Relaxed structures: BiVO4

In BiVO4, one Bi atom in 4 was replaced by Zr or Cd. All runs used one cell of 24 atoms, in which the atoms and the lattice relaxed.

Zr substituting for Bi in BiVO4 (I41/a), 1 in 4, spin-polarized, relaxed in r2SCAN:
24
Lattice="3.592 5.6699 -0.0365 3.592 -5.6699 -0.0365 0.0418 0 -7.1526" pbc="T T T"
O 4.825 0.491 -6.708
O 4.09 -2.363 -6.586
V 2.731 -1.41 -6.286
Bi 6.323 -1.354 -6.322
O 4.964 3.307 -6.022
O 0.637 0.491 -5.864
O 3.075 -0.639 -4.725
O 2.296 2.384 -4.698
V 0.927 1.417 -4.43
Bi 4.573 1.38 -4.433
O 5.946 -0.468 -4.175
O 3.109 -3.345 -4.014
O 4.35 3.508 -3.137
O 1.384 0.467 -3.048
Zr 2.71 -1.419 -2.71
V 2.71 4.188 -2.71
O 4.035 0.467 -2.371
O 4.661 -2.162 -2.318
O 2.31 -3.345 -1.405
O 6.657 -0.468 -1.317
Bi 4.439 -4.29 -1.022
V 4.493 1.417 -0.99
O 2.344 -0.639 -0.695
O 3.123 2.384 -0.721

Zr substituting for Bi in BiVO4 (I41/a), 1 in 4, spin-polarized, relaxed in PBEsol:
24
Lattice="3.5706 5.6367 -0.0097 3.5706 -5.6367 -0.0097 -0.0116 0 -7.1365" pbc="T T T"
O 4.725 0.49 -6.655
O 4.048 -2.355 -6.567
V 2.668 -1.394 -6.252
Bi 6.238 -1.402 -6.261
O 4.858 3.282 -5.946
O 0.61 0.49 -5.849
O 3.048 -0.65 -4.676
O 2.297 2.381 -4.707
V 0.894 1.411 -4.414
Bi 4.473 1.411 -4.417
O 5.93 -0.468 -4.074
O 3.057 -3.306 -3.977
O 4.267 3.46 -3.072
O 1.366 0.452 -3.039
Zr 2.674 -1.41 -2.683
V 2.674 4.19 -2.683
O 4.651 -2.177 -2.304
O 3.982 0.452 -2.328
O 2.29 -3.306 -1.39
O 6.558 -0.468 -1.312
Bi 4.444 -4.226 -0.96
V 4.453 1.411 -0.953
O 2.299 -0.65 -0.691
O 3.05 2.381 -0.66

Cd substituting for Bi in BiVO4 (I41/a), 1 in 4, relaxed in r2SCAN:
24
Lattice="3.5887 5.7256 -0.0057 3.5887 -5.7256 -0.0057 -0.02 0 -7.1878" pbc="T T T"
O 4.109 -2.333 -6.685
O 4.874 0.519 -6.663
V 2.674 -1.414 -6.294
Bi 6.263 -1.429 -6.299
O 0.474 0.519 -5.924
O 4.828 3.393 -5.908
O 3.045 -0.504 -4.901
O 2.301 2.341 -4.899
V 4.46 -4.297 -4.508
Bi 4.461 1.431 -4.453
O 3.073 -3.378 -4.124
O 5.883 -0.531 -4.141
O 1.257 0.516 -3.101
O 4.074 3.368 -3.068
Cd 2.684 -1.432 -2.7
V 2.684 4.282 -2.7
O 4.883 -2.357 -2.337
O 4.111 0.516 -2.299
O 2.295 -3.378 -1.276
O 6.662 -0.531 -1.27
Bi 0.908 1.431 -0.947
V 4.497 1.429 -0.897
O 2.323 -0.504 -0.499
O 3.067 2.341 -0.5

Cd substituting for Bi in BiVO4 (I41/a), 1 in 4, relaxed in PBEsol:
24
Lattice="3.5811 5.7022 -0.0058 3.5811 -5.7022 -0.0058 -0.0196 0 -7.1692" pbc="T T T"
O 4.099 -2.331 -6.667
O 4.861 0.515 -6.642
V 2.669 -1.409 -6.277
Bi 6.25 -1.424 -6.283
O 0.476 0.515 -5.913
O 4.819 3.371 -5.894
O 3.04 -0.497 -4.881
O 2.301 2.336 -4.884
V 4.452 -4.278 -4.495
Bi 4.455 1.426 -4.442
O 3.063 -3.358 -4.111
O 5.875 -0.521 -4.129
O 1.256 0.506 -3.091
O 4.074 3.35 -3.058
Cd 2.678 -1.426 -2.693
V 2.678 4.263 -2.693
O 4.864 -2.352 -2.333
O 4.101 0.506 -2.295
O 2.294 -3.358 -1.274
O 6.644 -0.521 -1.268
Bi 0.902 1.426 -0.944
V 4.486 1.424 -0.896
O 2.317 -0.497 -0.504
O 3.056 2.336 -0.502
